Relaxed structures: Mg6CdZnO8

Biaxial strain was applied to Mg6CdZnO8 in the (001) plane. Positive strain is tensile. The atoms and the rest of the lattice relaxed, so that the only stress is the imposed one.

Mg6CdZnO8 (P4/mmm), -0.75% biaxial strain in the (001) plane, relaxed in PBE (VASP):
{"group": "P4/mmm", "cell": {"a": 4.331, "c": 8.735}, "sites": [["Cd", "1c", 0.5, 0.5, 0], ["Mg", "1b", 0, 0, 0.5], ["Mg", "1d", 0.5, 0.5, 0.5], ["Mg", "4i", 0, 0.5, 0.2564], ["O", "2e", 0, 0.5, 0.5], ["O", "2f", 0, 0.5, 0], ["O", "2g", 0, 0, 0.2535], ["O", "2h", 0.5, 0.5, 0.2673], ["Zn", "1a", 0, 0, 0]]}

Mg6CdZnO8 (P4/mmm), +0.75% biaxial strain in the (001) plane, relaxed in PBE (VASP):
{"group": "P4/mmm", "cell": {"a": 4.396, "c": 8.627}, "sites": [["Cd", "1c", 0.5, 0.5, 0], ["Mg", "1b", 0, 0, 0.5], ["Mg", "1d", 0.5, 0.5, 0.5], ["Mg", "4i", 0, 0.5, 0.2553], ["O", "2e", 0, 0.5, 0.5], ["O", "2f", 0, 0.5, 0], ["O", "2g", 0, 0, 0.2527], ["O", "2h", 0.5, 0.5, 0.2668], ["Zn", "1a", 0, 0, 0]]}

Mg6CdZnO8 (P4/mmm), +1.5% biaxial strain in the (001) plane, relaxed in PBE (VASP):
{"group": "P4/mmm", "cell": {"a": 4.429, "c": 8.578}, "sites": [["Cd", "1c", 0.5, 0.5, 0], ["Mg", "1b", 0, 0, 0.5], ["Mg", "1d", 0.5, 0.5, 0.5], ["Mg", "4i", 0, 0.5, 0.2548], ["O", "2e", 0, 0.5, 0.5], ["O", "2f", 0, 0.5, 0], ["O", "2g", 0, 0, 0.2524], ["O", "2h", 0.5, 0.5, 0.2666], ["Zn", "1a", 0, 0, 0]]}

Mg6CdZnO8 (P4/mmm), +1.5% biaxial strain in the (001) plane, other dimensions held, relaxed in PBE (VASP):
{"group": "P4/mmm", "cell": {"a": 4.429, "c": 8.68}, "sites": [["Cd", "1c", 0.5, 0.5, 0], ["Mg", "1b", 0, 0, 0.5], ["Mg", "1d", 0.5, 0.5, 0.5], ["Mg", "4i", 0, 0.5, 0.2554], ["O", "2e", 0, 0.5, 0.5], ["O", "2f", 0, 0.5, 0], ["O", "2g", 0, 0, 0.2528], ["O", "2h", 0.5, 0.5, 0.2669], ["Zn", "1a", 0, 0, 0]]}
